Crystal record: NaCoRhF6 (P312)

NaCoRhF6 was derived from AgCoRhF6 (P312) by replacing Ag by Na. The last r2SCAN run on this cell left a force of 0.09 eV/Å, so it isn't at rest in the electronic state that this run found.

We optimised the atoms and lattice with plane-wave r2SCAN in VASP, keeping the symmetry. We then ran the hybrid HSE06 (Quantum ESPRESSO) on the result. For comparison we relaxed it with PBEsol (GPAW).

Computing times, on virtual CPUs of a shared AMD EPYC server
Method | k-points | One run
r2SCAN (VASP) | 6×6×5 | not given
PBEsol (GPAW) | 6×6×5 | 1.9 min on 2 CPUs
rSCAN (GPAW) | 6×6×5 | 4.1 min on 6 CPUs
HSE06 (Quantum ESPRESSO) | 3×3×3 | not given
PBEsol+DMFT (w2dynamics) | 8×8×8 | not given
One run is the wall time to compute the 9-atom cell from scratch, at fixed geometry with those k-points, plus any analysis of its bands, orbitals and charges, which differs between methods. DMFT's k-points and times are for primitive cells, which can have fewer atoms, and one run covers its bands and all the iterations of its loop.

Optical values are for the mean permittivity over polarisations, from direct transitions, broadened by 0.1 eV or more, and lack excitons, local fields and phonons. They have a k-mesh of their own (8×8×8), which can leave them a few per cent off. The onset of absorption is not the band gap. In tests on known crystals, it was typically 23% too low in PBEsol and 8% too low in r2SCAN. Where d or f shells are partly filled, semilocal DFT can put their empty levels several eV too low, or make an insulator a metal, and the spectrum is then far off. For HSE06 they come from the transitions of r2SCAN, all moved by the difference between the direct gaps, which can jump by a few tenths of an eV where that gap changes its k-point or its bands. In tests on transparent crystals, the index at 589 nm was typically 11% too high in PBEsol and 6% too high in r2SCAN, and 3 or 4% off with the hybrid HSE06. The spins were started parallel, and another order may lie lower.

data_NaCoRhF6
_symmetry_space_group_name_H-M 'P312'
_symmetry_Int_Tables_number 149
_cell_length_a 5.289
_cell_length_b 5.289
_cell_length_c 4.75
_cell_angle_alpha 90
_cell_angle_beta 90
_cell_angle_gamma 120
loop_
_atom_site_label
_atom_site_fract_x
_atom_site_fract_y
_atom_site_fract_z
F1 0.6494 0.0059 0.2767
Co1 0.3333 0.6667 0.5
Rh1 0.6667 0.3333 0.5
Na1 0 0 0

Na has 6 F at 2.29 Å; Co has 6 F at 2.03 Å; Rh has 6 F at 1.99 Å.

At 0 K, the machine-learned potential PET-OMat-S finds no imaginary vibration in a supercell of 72 atoms.

Property | r2SCAN | HSE06 | PBEsol
Band gap (eV) | 1.70 | 3.71 | 0.51
Formation energy (eV/atom) | −2.258 | n/a | −1.816
Spin moment per atom (μB) | 0.33 | 0.33 | 0.33
Volume per atom (Å³) | 12.79 | n/a | 13.14
Onset of strong absorption (10 per μm), in eV | 5.82 | n/a | 5.31
Reflectance at 589 nm (%) | 5.7 | 4.8 | 6.7

In r2SCAN the valence edge is mainly Co d; the conduction edge is mainly Rh d and Co d. TASK in the program GPAW has no result, as it didn't converge within the allowed steps. The Bethe-Salpeter method HSE06+BSE in the program VASP has no result, as its attraction between an electron and a hole came out nearly as large as the gap, or larger. Dynamical mean-field theory (PBEsol+DMFT in w2dynamics; U = 8.1 eV and J = 0.88 eV on Co d; U = 4.5 eV and J = 0.67 eV on Rh d; a static U of 12 eV on F p) describes the paramagnet at 600 K. Such results depend on U and J, and a gap is typically 0.6 eV off. The paramagnet is an insulator, whose states are 90% Co and Rh d just below the gap and 83% just above. It has a gap of about 3.2 eV and unscreened d moments of up to 2.9 μB.